TiNbCu4Al2 (Pmm2)

This crystal was modelled from TiNbCo4Al2 (Pmm2; itself made from TiCo3 by substitution) by replacing Co by Cu.

How was it computed?
PBEsol: plane-wave DFT (VASP), gave the structure
PET-OMat-S: machine-learned potential, relaxed for itself
r2SCAN+rVV10: meta-GGA DFT (VASP), at the PBEsol geometry

Computing times, on virtual CPUs of a shared server
Method | k-points | One run
PBEsol (VASP) | 9×10×5 | 2.4 min on 2 CPUs
r2SCAN+rVV10 (VASP) | 9×10×5 | 5.5 min on 6 CPUs
PET-OMat-S | n/a | under 1 s on 1 CPU
One run is the wall time to compute the 8-atom cell from scratch, at fixed geometry with those k-points, plus any analysis of its bands, orbitals and charges, which differs between methods.

The density of states is a broadened average over interpolated bands, and can be 20% or more from the value at the Fermi level itself.

Where are the atoms?
The crystal is orthorhombic (Pmm2). Its primitive cell in extended XYZ format, in Å:
8
Lattice="0 3.797 0 0 0 -3.7408 -7.7317 0 0" pbc="T T T"
Al -0.207 1.899 -1.87
Al -5.725 1.899 0
Ti -3.8 0 0
Cu -2.016 1.899 0
Cu -1.999 0 -1.87
Cu -5.674 0 -1.87
Cu -3.831 1.899 -1.87
Nb -7.676 0 0

What is known of its stability?
At 0 K, PET-OMat-S finds no imaginary vibration in a supercell of 32 atoms.

What does the calculation predict?
Method | Formation energy (eV/atom) | Volume per atom (Å³) | Bulk modulus (GPa) | Density of states at E_F (states/eV per atom)
PBEsol | −0.132 | 13.73 | n/a | 0.74
PET-OMat-S | −0.137 | 14.19 | 126 | n/a
r2SCAN+rVV10 | n/a | n/a | n/a | 0.67

It has no band gap in PBEsol, and the states at the Fermi level are mainly Ti d, Cu d and Nb d.